Ca2SiO4 (P21/m)

This crystal was built from Sr2SiS4 (P21/m) by replacing Sr by Ca, then replacing S by O.

HSE06: hybrid DFT (VASP), gave the structure
r2SCAN: meta-GGA DFT (VASP), relaxed for itself
MACE-MPA-0+D3(BJ): machine-learned potential, relaxed for itself

Computing times, on virtual CPUs of a shared Intel Xeon server
Method | k-points | One run
HSE06 (VASP) | 3×3×3 | 7.1 min on 16 CPUs
r2SCAN (VASP) | 5×5×4 | 3.3 min on 2 CPUs
revTPSS (VASP) | 5×5×4 | 11 min on 1 CPU
TM (VASP) | 5×5×4 | 38 min on 1 CPU
M06 (VASP) | 3×3×2 | 6.1 min on 8 CPUs
MACE-MPA-0+D3(BJ) | n/a | under 1 s on 1 CPU
One run is the wall time to compute the 14-atom cell from scratch, at fixed geometry with those k-points, plus any analysis of its bands, orbitals and charges, which differs between methods. Semilocal runs correct the energies, forces and stresses of HSE06 (VASP) for a coarse k-mesh, and a single run's time leaves them out.

The HSE06 k-mesh is coarse, which can put its gap about 0.05 eV off.

data_Ca2SiO4
_symmetry_space_group_name_H-M 'P21/m'
_symmetry_Int_Tables_number 11
_cell_length_a 5.382
_cell_length_b 5.635
_cell_length_c 6.423
_cell_angle_alpha 90
_cell_angle_beta 108.52
_cell_angle_gamma 90
loop_
_atom_site_label
_atom_site_fract_x
_atom_site_fract_y
_atom_site_fract_z
Si1 0.7414 0.25 0.1965
O1 0.5449 0.25 0.3435
O2 0.4247 0.75 0.0638
O3 0.9442 0.0242 0.2517
Ca1 0.181 0.25 0.0296
Ca2 0.2863 0.25 0.5707

Ca has 6 O at 2.31 to 2.61 Å; Si has 4 O at 1.63 to 1.64 Å.

At 0 K, MACE-MPA-0+D3(BJ) finds it unstable, with imaginary vibration at the zone centre (down to 30i cm⁻¹).

Property | HSE06 | r2SCAN | MACE-MPA-0+D3(BJ)
Band gap (eV) | 6.37 | 5.41 | n/a
Formation energy (eV/atom) | −3.122 | −3.278 | −3.244
Volume per atom (Å³) | 13.19 | 13.05 | 13.09
Bulk modulus (GPa) | n/a | n/a | 77
Harmonic-mean electron mass (m_e) | n/a | 0.549 | n/a

In HSE06 the gap is nearly direct; the valence edge is mainly O p; the conduction edge is mainly O s, Ca s and Ca d.

A sample of this composition has been made, with a cell that fits Pnma (Fan et al., 2021).